Relaxed structures: Mn4CrO8

In Mn4CrO8, one Mn atom in 8 (site 2 of 3) was replaced by Co, Ni or Zn. All runs used one cell of 26 atoms, in which the atoms and the lattice relaxed.

Co substituting for Mn (site 2 of 3) in Mn4CrO8 (C2/m), 1 in 8, spin-polarized, not the ground state, relaxed in r2SCAN:
{"group": "C2/m", "cell": {"a": 10.277, "b": 5.717, "c": 10.455, "beta": 110.09}, "sites": [["Co", "2c", 0, 0, 0.5], ["Cr", "4i", 0.2472, 0, 0.7444], ["Mn", "2b", 0, 0.5, 0], ["Mn", "4i", 0.2477, 0.5, 0.7448], ["Mn", "8j", 0.0023, 0.2498, 0.255], ["O", "4i", 0.0986, 0.5, 0.8576], ["O", "4i", 0.1036, 0, 0.366], ["O", "4i", 0.1112, 0, 0.8423], ["O", "4i", 0.1154, 0.5, 0.3517], ["O", "8j", 0.1224, 0.251, 0.6457], ["O", "8j", 0.1271, 0.2488, 0.1545]]}

Co substituting for Mn (site 2 of 3) in Mn4CrO8 (C2/m), 1 in 8, spin-polarized, not the ground state, relaxed in PBEsol:
{"group": "C2/m", "cell": {"a": 10.055, "b": 5.715, "c": 9.931, "beta": 109.4}, "sites": [["Co", "2b", 0, 0.5, 0], ["Cr", "4i", 0.2473, 0.5, 0.2411], ["Mn", "2c", 0, 0, 0.5], ["Mn", "4i", 0.2486, 0, 0.2462], ["Mn", "8j", 0.0023, 0.2508, 0.7589], ["O", "4i", 0.1071, 0, 0.3581], ["O", "4i", 0.1107, 0.5, 0.3427], ["O", "4i", 0.1144, 0, 0.8581], ["O", "4i", 0.1146, 0.5, 0.867], ["O", "8j", 0.1254, 0.2423, 0.6461], ["O", "8j", 0.1257, 0.2502, 0.1368]]}

Co substituting for Mn (site 2 of 3) in Mn4CrO8 (C2/m), 1 in 8, spin-polarized, not the ground state, relaxed in r2SCAN+rVV10:
{"group": "C2/m", "cell": {"a": 10.238, "b": 5.711, "c": 10.31, "beta": 110.26}, "sites": [["Co", "2b", 0, 0.5, 0], ["Cr", "4i", 0.2472, 0.5, 0.2444], ["Mn", "2c", 0, 0, 0.5], ["Mn", "4i", 0.248, 0, 0.2455], ["Mn", "8j", 0.0022, 0.2503, 0.7551], ["O", "4i", 0.1005, 0, 0.3589], ["O", "4i", 0.1057, 0.5, 0.8662], ["O", "4i", 0.1117, 0.5, 0.3442], ["O", "4i", 0.1158, 0, 0.8534], ["O", "8j", 0.122, 0.2492, 0.1441], ["O", "8j", 0.1261, 0.2499, 0.6518]]}

Ni substituting for Mn (site 2 of 3) in Mn4CrO8 (C2/m), 1 in 8, spin-polarized, not the ground state, relaxed in r2SCAN:
{"group": "C2/m", "cell": {"a": 10.286, "b": 5.723, "c": 10.383, "beta": 110.38}, "sites": [["Cr", "4i", 0.2456, 0.5, 0.2435], ["Mn", "2c", 0, 0, 0.5], ["Mn", "4i", 0.2455, 0, 0.2425], ["Mn", "8j", 0.0046, 0.2504, 0.757], ["Ni", "2b", 0, 0.5, 0], ["O", "4i", 0.0975, 0, 0.3562], ["O", "4i", 0.1061, 0.5, 0.8678], ["O", "4i", 0.1094, 0.5, 0.3417], ["O", "4i", 0.118, 0, 0.8541], ["O", "8j", 0.1189, 0.2512, 0.1426], ["O", "8j", 0.1283, 0.2505, 0.6551]]}

Ni substituting for Mn (site 2 of 3) in Mn4CrO8 (C2/m), 1 in 8, spin-polarized, not the ground state, relaxed in PBEsol:
{"group": "C2/m", "cell": {"a": 10.081, "b": 5.707, "c": 10.088, "beta": 109.27}, "sites": [["Cr", "4i", 0.2471, 0.5, 0.2443], ["Mn", "2c", 0, 0, 0.5], ["Mn", "4i", 0.2484, 0, 0.2479], ["Mn", "8j", 0.0011, 0.2504, 0.7538], ["Ni", "2b", 0, 0.5, 0], ["O", "4i", 0.1049, 0, 0.3629], ["O", "4i", 0.1068, 0.5, 0.8648], ["O", "4i", 0.1117, 0.5, 0.346], ["O", "4i", 0.1134, 0, 0.8525], ["O", "8j", 0.1253, 0.2497, 0.143], ["O", "8j", 0.1268, 0.2448, 0.6463]]}

Ni substituting for Mn (site 2 of 3) in Mn4CrO8 (C2/m), 1 in 8, spin-polarized, not the ground state, relaxed in r2SCAN+rVV10:
{"group": "C2/m", "cell": {"a": 10.254, "b": 5.717, "c": 10.254, "beta": 110.59}, "sites": [["Cr", "4i", 0.2459, 0.5, 0.2439], ["Mn", "2c", 0, 0, 0.5], ["Mn", "4i", 0.2461, 0, 0.2435], ["Mn", "8j", 0.0042, 0.2505, 0.7565], ["Ni", "2b", 0, 0.5, 0], ["O", "4i", 0.0996, 0, 0.3578], ["O", "4i", 0.1076, 0.5, 0.8677], ["O", "4i", 0.1104, 0.5, 0.3439], ["O", "4i", 0.1182, 0, 0.8553], ["O", "8j", 0.1186, 0.2519, 0.1414], ["O", "8j", 0.1267, 0.2489, 0.6521]]}

Zn substituting for Mn (site 2 of 3) in Mn4CrO8 (C2/m), 1 in 8, spin-polarized, not the ground state, relaxed in r2SCAN:
{"group": "C2/m", "cell": {"a": 10.281, "b": 5.718, "c": 10.539, "beta": 109.54}, "sites": [["Cr", "4i", 0.2494, 0, 0.7534], ["Mn", "2c", 0, 0, 0.5], ["Mn", "4i", 0.2487, 0.5, 0.7537], ["Mn", "8j", 0.0013, 0.2499, 0.247], ["O", "4i", 0.0982, 0.5, 0.8633], ["O", "4i", 0.1002, 0, 0.3583], ["O", "4i", 0.111, 0, 0.8488], ["O", "4i", 0.1134, 0.5, 0.3434], ["O", "8j", 0.125, 0.252, 0.6542], ["O", "8j", 0.127, 0.2482, 0.1494], ["Zn", "2b", 0, 0.5, 0]]}

Zn substituting for Mn (site 2 of 3) in Mn4CrO8 (C2/m), 1 in 8, spin-polarized, not the ground state, relaxed in PBEsol:
{"group": "C2/m", "cell": {"a": 10.104, "b": 5.692, "c": 10.302, "beta": 108.57}, "sites": [["Cr", "4i", 0.2489, 0, 0.7489], ["Mn", "2c", 0, 0, 0.5], ["Mn", "4i", 0.2473, 0.5, 0.7478], ["Mn", "8j", 0.0029, 0.2503, 0.253], ["O", "4i", 0.1002, 0.5, 0.8582], ["O", "4i", 0.1056, 0, 0.3668], ["O", "4i", 0.1085, 0, 0.8441], ["O", "4i", 0.1142, 0.5, 0.3501], ["O", "8j", 0.1248, 0.2467, 0.6433], ["O", "8j", 0.1305, 0.25, 0.1515], ["Zn", "2b", 0, 0.5, 0]]}

Zn substituting for Mn (site 2 of 3) in Mn4CrO8 (C2/m), 1 in 8, spin-polarized, not the ground state, relaxed in r2SCAN+rVV10:
{"group": "C2/m", "cell": {"a": 10.247, "b": 5.711, "c": 10.412, "beta": 109.95}, "sites": [["Cr", "4i", 0.2497, 0.5, 0.2472], ["Mn", "2c", 0, 0, 0.5], ["Mn", "4i", 0.2495, 0.5, 0.753], ["Mn", "8j", 0.0004, 0.2501, 0.2474], ["O", "4i", 0.1015, 0.5, 0.863], ["O", "4i", 0.1017, 0, 0.3599], ["O", "4i", 0.1129, 0, 0.85], ["O", "4i", 0.1135, 0.5, 0.3457], ["O", "8j", 0.1243, 0.2503, 0.6511], ["O", "8j", 0.1249, 0.2495, 0.1479], ["Zn", "2b", 0, 0.5, 0]]}
